Relaxed structures: Mn3Si

Hydrostatic pressure was applied to Mn3Si. The atoms and the lattice relaxed at each pressure.

Mn3Si (Pm-3n), spin-polarized, relaxed in PBEsol (our DFT code):
{"group": "Pm-3n", "cell": {"a": 4.395}, "sites": [["Mn", "6c", 0, 0.5, 0.25], ["Si", "2a", 0, 0, 0]]}

Mn3Si (Pm-3n), at 2 GPa, spin-polarized, relaxed in PBEsol (our DFT code):
{"group": "Pm-3n", "cell": {"a": 4.384}, "sites": [["Mn", "6c", 0, 0.5, 0.25], ["Si", "2a", 0, 0, 0]]}

Mn3Si (Pm-3n), at 2 GPa, spin-polarized, relaxed in r2SCAN (VASP) (doubtful):
{"group": "Pm-3n", "cell": {"a": 4.477}, "sites": [["Mn", "6c", 0, 0.5, 0.25], ["Si", "2a", 0, 0, 0]]}

Mn3Si (Pm-3n), at 2 GPa, spin-polarized, relaxed in HSE06 (our DFT code) (doubtful):
{"group": "Pm-3n", "cell": {"a": 4.938}, "sites": [["Mn", "6c", 0, 0.5, 0.25], ["Si", "2a", 0, 0, 0]]}

Mn3Si (Pm-3n), at 2 GPa, spin-polarized, relaxed in HISS (our DFT code) (doubtful):
{"group": "Pm-3n", "cell": {"a": 5.002}, "sites": [["Mn", "6c", 0, 0.5, 0.25], ["Si", "2a", 0, 0, 0]]}

Mn3Si (Pm-3n), at 4 GPa, spin-polarized, relaxed in PBEsol (our DFT code):
{"group": "Pm-3n", "cell": {"a": 4.374}, "sites": [["Mn", "6c", 0, 0.5, 0.25], ["Si", "2a", 0, 0, 0]]}

Mn3Si (Pm-3n), at 4 GPa, spin-polarized, relaxed in r2SCAN (VASP) (doubtful):
{"group": "Pm-3n", "cell": {"a": 4.461}, "sites": [["Mn", "6c", 0, 0.5, 0.25], ["Si", "2a", 0, 0, 0]]}

Mn3Si (Pm-3n), at 4 GPa, spin-polarized, relaxed in HSE06 (our DFT code) (doubtful):
{"group": "Pm-3n", "cell": {"a": 4.905}, "sites": [["Mn", "6c", 0, 0.5, 0.25], ["Si", "2a", 0, 0, 0]]}

Mn3Si (Pm-3n), at 4 GPa, spin-polarized, relaxed in HISS (our DFT code) (doubtful):
{"group": "Pm-3n", "cell": {"a": 4.948}, "sites": [["Mn", "6c", 0, 0.5, 0.25], ["Si", "2a", 0, 0, 0]]}

Mn3Si (Pm-3n), at 6 GPa, spin-polarized, relaxed in PBEsol (our DFT code):
{"group": "Pm-3n", "cell": {"a": 4.364}, "sites": [["Mn", "6c", 0, 0.5, 0.25], ["Si", "2a", 0, 0, 0]]}

Mn3Si (Pm-3n), at 6 GPa, spin-polarized, relaxed in r2SCAN (VASP) (doubtful):
{"group": "Pm-3n", "cell": {"a": 4.446}, "sites": [["Mn", "6c", 0, 0.5, 0.25], ["Si", "2a", 0, 0, 0]]}

Mn3Si (Pm-3n), at 6 GPa, spin-polarized, relaxed in HISS (our DFT code) (doubtful):
{"group": "Pm-3n", "cell": {"a": 4.916}, "sites": [["Mn", "6c", 0, 0.5, 0.25], ["Si", "2a", 0, 0, 0]]}

Mn3Si (Pm-3n), at 8 GPa, spin-polarized, relaxed in PBEsol (our DFT code):
{"group": "Pm-3n", "cell": {"a": 4.354}, "sites": [["Mn", "6c", 0, 0.5, 0.25], ["Si", "2a", 0, 0, 0]]}

Mn3Si (Pm-3n), at 8 GPa, spin-polarized, relaxed in r2SCAN (VASP) (doubtful):
{"group": "Pm-3n", "cell": {"a": 4.432}, "sites": [["Mn", "6c", 0, 0.5, 0.25], ["Si", "2a", 0, 0, 0]]}

Mn3Si (Pm-3n), at 8 GPa, spin-polarized, relaxed in HISS (our DFT code) (doubtful):
{"group": "Pm-3n", "cell": {"a": 4.888}, "sites": [["Mn", "6c", 0, 0.5, 0.25], ["Si", "2a", 0, 0, 0]]}
